Monoclinic Ca2CrNbO6 from first principles

Ca2CrNbO6 was built from Ca2CrTaO6 (C2/m) by replacing Ta by Nb.

How was it computed?
We optimised the atoms and lattice with plane-wave r2SCAN in VASP, keeping the symmetry. We then ran the hybrid HSE06 (VASP) on the result. For comparison we relaxed it with PBEsol (GPAW).

Computing times, on virtual CPUs of a shared Intel Xeon server
Method | k-points | One run
r2SCAN (VASP) | 6×6×6 | not given
PBEsol (GPAW) | 6×6×6 | 4.1 min on 8 CPUs
HSE06 (VASP) | 3×3×3 | not given
PBEsol+DMFT (w2dynamics) | 8×8×8 | not given
One run is the wall time to compute the 10-atom cell from scratch, at fixed geometry with those k-points, plus any analysis of its bands, orbitals and charges, which differs between methods. DMFT's k-points and times are for primitive cells, which can have fewer atoms, and one run covers its bands and all the iterations of its loop.

The spins were started parallel, and another order may lie lower.

Where are the atoms?
The crystal is monoclinic (C2/m). Its primitive cell in extended XYZ format, in Å:
10
Lattice="4.7164 -2.7401 -0.0076 4.7164 2.7401 -0.0076 -3.174 0 4.4815" pbc="T T T"
O 1.285 0 1.516
O 4.974 0 2.95
O 2.639 -1.373 3.569
O 3.62 1.373 0.897
O 3.62 -1.373 0.897
O 2.639 1.373 3.569
Ca -0.061 0 3.425
Ca 6.319 0 1.041
Cr 0 0 0
Nb 3.129 0 2.233

What does the calculation predict?
Property | r2SCAN | HSE06 | PBEsol
Band gap (eV) | 1.79 | 3.40 | 0.62
Formation energy (eV/atom) | −3.092 | n/a | −2.813
Spin moment per atom (μB) | 0.30 | 0.30 | 0.30
Volume per atom (Å³) | 11.57 | n/a | 11.34
Harmonic-mean electron mass (m_e) | 0.758 | n/a | 0.694

In r2SCAN the valence edge is mainly Cr d and O p; the conduction edge is mainly Nb d and Cr d. Dynamical mean-field theory (PBEsol+DMFT in w2dynamics; U = 5.7 eV and J = 0.7 eV on Cr d; U = 3.1 eV and J = 0.48 eV on Nb d; a static U of 8 eV on O p) describes the paramagnet at 600 K. Such results depend on U and J, and a gap is typically 0.6 eV off. The paramagnet is an insulator, whose states are 77% Cr and Nb d just below the gap and 84% just above. It has a gap of about 2.5 eV and unscreened d moments of up to 2.9 μB.

What has been measured?
A sample of this composition has been made, with a cell that fits P21/c (Choy et al., 1996).

What is known of its stability?
At 0 K, the machine-learned potential MACE-MPA-0+D3(BJ) finds it unstable, with imaginary vibration in a supercell of 80 atoms (down to 122i cm⁻¹).